Relaxed structures: Pt7Cu

In Pt7Cu, one Cu atom in 4 was replaced by Al, Ge or Pb. All runs used one cell of 32 atoms, in which the atoms and the lattice relaxed.

Al substituting for Cu in Pt7Cu (Fm-3m), 1 in 4, relaxed in r2SCAN:
{"group": "Pm-3m", "cell": {"a": 7.812}, "sites": [["Al", "1b", 0.5, 0.5, 0.5], ["Cu", "3d", 0, 0, 0.5], ["Pt", "1a", 0, 0, 0], ["Pt", "3c", 0, 0.5, 0.5], ["Pt", "12i", 0, 0.2499, 0.2499], ["Pt", "12j", 0.2505, 0.2505, 0.5]]}

Al substituting for Cu in Pt7Cu (Fm-3m), 1 in 4, relaxed in PBEsol:
{"group": "Pm-3m", "cell": {"a": 7.771}, "sites": [["Al", "1b", 0.5, 0.5, 0.5], ["Cu", "3d", 0, 0, 0.5], ["Pt", "1a", 0, 0, 0], ["Pt", "3c", 0, 0.5, 0.5], ["Pt", "12i", 0, 0.2499, 0.2499], ["Pt", "12j", 0.2502, 0.2502, 0.5]]}

Al substituting for Cu in Pt7Cu (Fm-3m), 1 in 4, relaxed in r2SCAN+SOC:
{"group": "Pm-3m", "cell": {"a": 7.813}, "sites": [["Al", "1b", 0.5, 0.5, 0.5], ["Cu", "3d", 0, 0, 0.5], ["Pt", "1a", 0, 0, 0], ["Pt", "3c", 0, 0.5, 0.5], ["Pt", "12i", 0, 0.2499, 0.2499], ["Pt", "12j", 0.2505, 0.2505, 0.5]]}

Al substituting for Cu in Pt7Cu (Fm-3m), 1 in 4, relaxed in HSE06:
{"group": "Pm-3m", "cell": {"a": 7.791}, "sites": [["Al", "1b", 0.5, 0.5, 0.5], ["Cu", "3d", 0, 0, 0.5], ["Pt", "1a", 0, 0, 0], ["Pt", "3c", 0, 0.5, 0.5], ["Pt", "12i", 0, 0.2498, 0.2498], ["Pt", "12j", 0.2508, 0.2508, 0.5]]}

Al substituting for Cu in Pt7Cu (Fm-3m), 1 in 4, relaxed in HISS:
{"group": "Pm-3m", "cell": {"a": 7.768}, "sites": [["Al", "1b", 0.5, 0.5, 0.5], ["Cu", "3d", 0, 0, 0.5], ["Pt", "1a", 0, 0, 0], ["Pt", "3c", 0, 0.5, 0.5], ["Pt", "12i", 0, 0.2498, 0.2498], ["Pt", "12j", 0.2508, 0.2508, 0.5]]}

Ge substituting for Cu in Pt7Cu (Fm-3m), 1 in 4, relaxed in r2SCAN:
{"group": "Pm-3m", "cell": {"a": 7.822}, "sites": [["Cu", "3d", 0, 0, 0.5], ["Ge", "1b", 0.5, 0.5, 0.5], ["Pt", "1a", 0, 0, 0], ["Pt", "3c", 0, 0.5, 0.5], ["Pt", "12i", 0, 0.2494, 0.2494], ["Pt", "12j", 0.2489, 0.2489, 0.5]]}

Ge substituting for Cu in Pt7Cu (Fm-3m), 1 in 4, relaxed in PBEsol:
{"group": "Pm-3m", "cell": {"a": 7.779}, "sites": [["Cu", "3d", 0, 0, 0.5], ["Ge", "1b", 0.5, 0.5, 0.5], ["Pt", "1a", 0, 0, 0], ["Pt", "3c", 0, 0.5, 0.5], ["Pt", "12i", 0, 0.2494, 0.2494], ["Pt", "12j", 0.2487, 0.2487, 0.5]]}

Ge substituting for Cu in Pt7Cu (Fm-3m), 1 in 4, relaxed in r2SCAN+SOC:
{"group": "Pm-3m", "cell": {"a": 7.823}, "sites": [["Cu", "3d", 0, 0, 0.5], ["Ge", "1b", 0.5, 0.5, 0.5], ["Pt", "1a", 0, 0, 0], ["Pt", "3c", 0, 0.5, 0.5], ["Pt", "12i", 0, 0.2494, 0.2494], ["Pt", "12j", 0.2488, 0.2488, 0.5]]}

Ge substituting for Cu in Pt7Cu (Fm-3m), 1 in 4, relaxed in HSE06:
{"group": "Pm-3m", "cell": {"a": 7.8}, "sites": [["Cu", "3d", 0, 0, 0.5], ["Ge", "1b", 0.5, 0.5, 0.5], ["Pt", "1a", 0, 0, 0], ["Pt", "3c", 0, 0.5, 0.5], ["Pt", "12i", 0, 0.2492, 0.2492], ["Pt", "12j", 0.2493, 0.2493, 0.5]]}

Ge substituting for Cu in Pt7Cu (Fm-3m), 1 in 4, relaxed in HISS:
{"group": "Pm-3m", "cell": {"a": 7.776}, "sites": [["Cu", "3d", 0, 0, 0.5], ["Ge", "1b", 0.5, 0.5, 0.5], ["Pt", "1a", 0, 0, 0], ["Pt", "3c", 0, 0.5, 0.5], ["Pt", "12i", 0, 0.2492, 0.2492], ["Pt", "12j", 0.2495, 0.2495, 0.5]]}

Pb substituting for Cu in Pt7Cu (Fm-3m), 1 in 4, relaxed in r2SCAN:
{"group": "Pm-3m", "cell": {"a": 7.861}, "sites": [["Cu", "3d", 0, 0, 0.5], ["Pb", "1b", 0.5, 0.5, 0.5], ["Pt", "1a", 0, 0, 0], ["Pt", "3c", 0, 0.5, 0.5], ["Pt", "12i", 0, 0.2482, 0.2482], ["Pt", "12j", 0.2433, 0.2433, 0.5]]}

Pb substituting for Cu in Pt7Cu (Fm-3m), 1 in 4, relaxed in PBEsol:
{"group": "Pm-3m", "cell": {"a": 7.816}, "sites": [["Cu", "3d", 0, 0, 0.5], ["Pb", "1b", 0.5, 0.5, 0.5], ["Pt", "1a", 0, 0, 0], ["Pt", "3c", 0, 0.5, 0.5], ["Pt", "12i", 0, 0.2482, 0.2482], ["Pt", "12j", 0.2434, 0.2434, 0.5]]}

Pb substituting for Cu in Pt7Cu (Fm-3m), 1 in 4, relaxed in r2SCAN+SOC:
{"group": "Pm-3m", "cell": {"a": 7.861}, "sites": [["Cu", "3d", 0, 0, 0.5], ["Pb", "1b", 0.5, 0.5, 0.5], ["Pt", "1a", 0, 0, 0], ["Pt", "3c", 0, 0.5, 0.5], ["Pt", "12i", 0, 0.2482, 0.2482], ["Pt", "12j", 0.2431, 0.2431, 0.5]]}

Pb substituting for Cu in Pt7Cu (Fm-3m), 1 in 4, relaxed in HSE06:
{"group": "Pm-3m", "cell": {"a": 7.837}, "sites": [["Cu", "3d", 0, 0, 0.5], ["Pb", "1b", 0.5, 0.5, 0.5], ["Pt", "1a", 0, 0, 0], ["Pt", "3c", 0, 0.5, 0.5], ["Pt", "12i", 0, 0.248, 0.248], ["Pt", "12j", 0.2441, 0.2441, 0.5]]}

Pb substituting for Cu in Pt7Cu (Fm-3m), 1 in 4, relaxed in HISS:
{"group": "Pm-3m", "cell": {"a": 7.813}, "sites": [["Cu", "3d", 0, 0, 0.5], ["Pb", "1b", 0.5, 0.5, 0.5], ["Pt", "1a", 0, 0, 0], ["Pt", "3c", 0, 0.5, 0.5], ["Pt", "12i", 0, 0.2478, 0.2478], ["Pt", "12j", 0.2444, 0.2444, 0.5]]}
